Relaxed structures: RuAl

In RuAl, a fraction x of the Ru atoms was replaced by Co. Every composition used one cell of 6 atoms with 3 of these sites, and the atoms and the lattice relaxed.

CoRu2Al3 (P-3m1), relaxed in PBEsol (VASP):
{"group": "P-3m1", "cell": {"a": 4.146, "c": 5.083}, "sites": [["Al", "1a", 0, 0, 0], ["Al", "2d", "1/3", "2/3", 0.6629], ["Co", "1b", 0, 0, 0.5], ["Ru", "2d", "1/3", "2/3", 0.171]]}

CoRu2Al3 (P-3m1), relaxed in AM05 (Quantum ESPRESSO):
{"group": "P-3m1", "cell": {"a": 4.142, "c": 5.077}, "sites": [["Al", "1a", 0, 0, 0], ["Al", "2d", "1/3", "2/3", 0.663], ["Co", "1b", 0, 0, 0.5], ["Ru", "2d", "1/3", "2/3", 0.1709]]}

CoRu2Al3 (P-3m1), relaxed in WC (SIESTA):
{"group": "P-3m1", "cell": {"a": 4.161, "c": 5.101}, "sites": [["Al", "1a", 0, 0, 0], ["Al", "2d", "1/3", "2/3", 0.6633], ["Co", "1b", 0, 0, 0.5], ["Ru", "2d", "1/3", "2/3", 0.1714]]}

Co2RuAl3 (P-3m1), relaxed in PBEsol (VASP):
{"group": "P-3m1", "cell": {"a": 4.069, "c": 4.997}, "sites": [["Al", "1b", 0, 0, 0.5], ["Al", "2d", "1/3", "2/3", 0.1751], ["Co", "2d", "1/3", "2/3", 0.6637], ["Ru", "1a", 0, 0, 0]]}

Co2RuAl3 (P-3m1), relaxed in AM05 (Quantum ESPRESSO):
{"group": "P-3m1", "cell": {"a": 4.064, "c": 4.99}, "sites": [["Al", "1b", 0, 0, 0.5], ["Al", "2d", "1/3", "2/3", 0.1752], ["Co", "2d", "1/3", "2/3", 0.6639], ["Ru", "1a", 0, 0, 0]]}
